Relaxed structures: ZrNiZn3

In ZrNiZn3, one Zn atom in 18 (6-fold site) was replaced by Al or Cd. All runs used one cell of 30 atoms, in which the atoms and the lattice relaxed.

ZrNiZn3 (P-1), relaxed in r2SCAN:
{"group": "P-1", "cell": {"a": 4.001, "b": 5.946, "c": 6.443, "alpha": 75.48, "beta": 89.93, "gamma": 89.97}, "sites": [["Ni", "2i", 0.2506, 0.8202, 0.5438], ["Zn", "2i", 0.2499, 0.1496, 0.2324], ["Zn", "2i", 0.2499, 0.6413, 0.9532], ["Zn", "2i", 0.25, 0.493, 0.3691], ["Zr", "2i", 0.2497, 0.1648, 0.7778]]}

ZrNiZn3 (P-1), relaxed in PBEsol:
{"group": "P-1", "cell": {"a": 3.985, "b": 5.888, "c": 6.414, "alpha": 75.41, "beta": 89.93, "gamma": 89.96}, "sites": [["Ni", "2i", 0.2506, 0.8207, 0.5452], ["Zn", "2i", 0.2499, 0.1483, 0.2301], ["Zn", "2i", 0.25, 0.6425, 0.9555], ["Zn", "2i", 0.2501, 0.4925, 0.3695], ["Zr", "2i", 0.2497, 0.1663, 0.7778]]}

ZrNiZn3 (P-1), relaxed in HSE06:
{"group": "P-1", "cell": {"a": 4.036, "b": 5.995, "c": 6.45, "alpha": 76.54, "beta": 89.91, "gamma": 89.98}, "sites": [["Ni", "2i", 0.2509, 0.8237, 0.5434], ["Zn", "2i", 0.2497, 0.1449, 0.232], ["Zn", "2i", 0.2499, 0.4942, 0.3668], ["Zn", "2i", 0.2501, 0.6437, 0.9498], ["Zr", "2i", 0.2501, 0.1648, 0.7735]]}

Al substituting for Zn (6-fold site) in ZrNiZn3 (P-1), 1 in 18, relaxed in r2SCAN:
30
Lattice="1.6002 -4.0053 -5.7343 -4.8325 -0.0016 -5.8807 1.6048 8.0131 -5.7347" pbc="T T T"
Zn -2.347 3.01 -13.671
Ni -0.011 2.991 -12.577
Zn -1.507 1 -12.439
Zn -1.475 4.983 -12.405
Zn 1.471 2.997 -10.651
Zr -2.075 -0.976 -10.614
Zr -2.068 2.99 -10.63
Zr -2.062 6.999 -10.643
Ni -0.031 1.01 -10.503
Ni -0.011 5.004 -10.486
Zn 2.314 0.997 -9.409
Zn 2.331 4.995 -9.448
Zn -1.684 -3.006 -8.656
Zn 0.049 -0.997 -8.693
Zn 0.042 3.009 -8.695
Zn -1.673 5 -8.651
Zn 0.034 7.004 -8.701
Zn -1.683 1.009 -8.638
Al -3.884 -1.002 -7.959
Zn -3.955 2.997 -7.923
Ni -1.619 -1.002 -6.867
Ni -1.613 3.008 -6.85
Zr 0.436 -3.031 -6.731
Zn -3.091 1.023 -6.655
Zr 0.43 1.015 -6.719
Zr 0.454 5.021 -6.722
Zn -0.141 -1.004 -4.934
Zn -0.14 3.019 -4.927
Ni -1.618 1.006 -4.746
Zn 0.715 1.022 -3.704

Al substituting for Zn (6-fold site) in ZrNiZn3 (P-1), 1 in 18, relaxed in PBEsol:
30
Lattice="1.5918 -3.9893 -5.6755 -4.8143 -0.0019 -5.8222 1.5972 7.9818 -5.6761" pbc="T T T"
Zn -2.359 2.999 -13.526
Ni -0.024 2.979 -12.448
Zn -1.521 0.998 -12.307
Zn -1.488 4.964 -12.271
Zn 1.479 2.985 -10.552
Zr -2.067 -0.971 -10.499
Zr -2.066 2.979 -10.513
Zr -2.058 6.969 -10.524
Ni -0.024 1.007 -10.398
Ni -0.002 4.986 -10.381
Zn 2.341 4.974 -9.365
Zn 2.319 0.993 -9.32
Zn -1.677 -2.995 -8.566
Zn 0.042 -0.992 -8.606
Zn 0.038 2.997 -8.612
Zn -1.667 4.979 -8.561
Zn 0.027 6.976 -8.616
Zn -1.676 1.007 -8.547
Al -3.887 -0.999 -7.874
Zn -3.961 2.984 -7.834
Ni -1.623 -0.997 -6.789
Ni -1.618 2.996 -6.78
Zr 0.429 -3.016 -6.671
Zr 0.428 1.012 -6.659
Zr 0.45 4.997 -6.663
Zn -3.099 1.018 -6.579
Zn -0.121 -0.999 -4.887
Zn -0.126 3.007 -4.883
Ni -1.602 1 -4.7
Zn 0.731 1.02 -3.676

Al substituting for Zn (6-fold site) in ZrNiZn3 (P-1), 1 in 18, relaxed in HSE06:
30
Lattice="1.5649 -4.0436 -5.7721 -4.8832 -0.0021 -5.963 1.5724 8.0929 -5.7739" pbc="T T T"
Zn -2.428 3.042 -13.796
Ni -0.093 3.02 -12.666
Zn -1.605 1.012 -12.532
Zn -1.564 5.031 -12.509
Zr -2.117 7.053 -10.753
Zr -2.125 -0.973 -10.7
Zr -2.123 3.02 -10.735
Zn 1.417 3.028 -10.741
Ni -0.097 1.026 -10.606
Ni -0.069 5.053 -10.599
Zn 2.241 1.003 -9.477
Zn 2.27 5.062 -9.53
Zn -1.746 -3.046 -8.758
Zn 0.002 -1.006 -8.751
Zn -0.012 3.051 -8.758
Zn -0.001 7.063 -8.782
Zn -1.757 1.031 -8.723
Zn -1.738 5.051 -8.742
Al -3.938 -1.011 -8.032
Zn -4.015 3.022 -7.988
Ni -1.69 -1.011 -6.937
Ni -1.676 3.038 -6.898
Zr 0.366 -3.084 -6.792
Zr 0.366 1.043 -6.781
Zr 0.398 5.08 -6.771
Zn -3.161 1.031 -6.699
Zn -0.163 -1.013 -5.03
Zn -0.164 3.052 -4.992
Ni -1.64 1.017 -4.819
Zn 0.677 1.023 -3.738

Cd substituting for Zn (6-fold site) in ZrNiZn3 (P-1), 1 in 18, relaxed in r2SCAN:
30
Lattice="1.578 -4.0104 -5.8082 -4.8445 -0.0019 -5.9785 1.5852 8.0264 -5.8102" pbc="T T T"
Zn -2.37 3.027 -13.874
Ni -0.045 2.972 -12.745
Zn -1.558 1.014 -12.62
Zn -1.464 4.978 -12.559
Zr -2.057 -0.967 -10.805
Zr -2.102 3.015 -10.794
Zn 1.418 2.991 -10.828
Zr -2.095 6.981 -10.783
Ni -0.08 1.017 -10.666
Ni -0.044 5.025 -10.614
Zn 2.341 4.949 -9.666
Zn 2.255 1 -9.531
Zn -1.722 -3.01 -8.792
Zn 0.01 -0.987 -8.797
Zn -1.708 1.031 -8.769
Zn 0.031 3.008 -8.829
Zn -1.711 4.99 -8.775
Zn -0.063 7.012 -8.821
Cd -3.951 -1.008 -8.13
Zn -3.968 2.996 -8.036
Ni -1.618 3.033 -6.964
Ni -1.574 -0.998 -6.879
Zr 0.363 -2.99 -6.798
Zr 0.391 1.02 -6.793
Zr 0.405 4.982 -6.796
Zn -3.076 1.028 -6.733
Zn -0.2 3.025 -4.993
Zn -0.131 -0.994 -4.938
Ni -1.636 0.991 -4.805
Zn 0.74 1.081 -3.822

Cd substituting for Zn (6-fold site) in ZrNiZn3 (P-1), 1 in 18, relaxed in PBEsol:
30
Lattice="1.5663 -3.9957 -5.7454 -4.8259 -0.0022 -5.9183 1.5748 7.9982 -5.7479" pbc="T T T"
Zn -2.385 3.015 -13.721
Ni -0.065 2.964 -12.607
Zn -1.574 1.01 -12.478
Zn -1.488 4.961 -12.42
Zr -2.057 -0.963 -10.68
Zr -2.098 3.002 -10.669
Zn 1.425 2.981 -10.721
Zr -2.091 6.959 -10.66
Ni -0.076 1.013 -10.554
Ni -0.039 5.006 -10.505
Zn 2.338 4.936 -9.566
Zn 2.256 0.997 -9.438
Zn -1.719 -2.995 -8.695
Zn 0.004 -0.983 -8.708
Zn -1.705 1.023 -8.671
Zn 0.023 2.995 -8.738
Zn -1.706 4.973 -8.681
Zn -0.066 6.989 -8.731
Cd -3.952 -1.005 -8.038
Zn -3.971 2.987 -7.946
Ni -1.625 3.019 -6.888
Ni -1.583 -0.994 -6.807
Zr 0.359 -2.978 -6.737
Zn -3.091 1.025 -6.656
Zr 0.387 1.015 -6.73
Zr 0.399 4.966 -6.739
Zn -0.118 -0.99 -4.896
Zn -0.18 3.015 -4.949
Ni -1.621 0.991 -4.759
Zn 0.748 1.074 -3.783

Cd substituting for Zn (6-fold site) in ZrNiZn3 (P-1), 1 in 18, relaxed in HSE06:
30
Lattice="1.5352 -4.0483 -5.8583 -4.901 -0.0026 -6.0806 1.5421 8.1 -5.8588" pbc="T T T"
Zn -2.46 3.055 -14.045
Ni -0.148 2.994 -12.859
Zn -1.672 1.027 -12.749
Zn -1.571 5.02 -12.695
Zn 1.353 3.017 -10.955
Zr -2.113 -0.956 -10.933
Zr -2.175 3.041 -10.931
Zr -2.154 7.017 -10.905
Ni -0.164 1.028 -10.801
Ni -0.122 5.071 -10.751
Zn 2.274 5.003 -9.785
Zn 2.169 1.007 -9.625
Zn -1.801 -3.042 -8.922
Zn -0.053 -0.986 -8.873
Zn -1.798 1.053 -8.872
Zn -0.031 3.033 -8.917
Zn -1.787 5.022 -8.885
Zn -0.115 7.07 -8.907
Cd -4.004 -1.022 -8.239
Zn -4.032 3.022 -8.127
Ni -1.686 3.054 -7.022
Zr 0.27 -3.022 -6.875
Ni -1.641 -1.004 -6.939
Zr 0.317 1.044 -6.856
Zr 0.335 5.022 -6.865
Zn -3.174 1.03 -6.795
Zn -0.233 3.053 -5.061
Zn -0.153 -1 -5.021
Ni -1.673 1.001 -4.901
Zn 0.687 1.087 -3.853
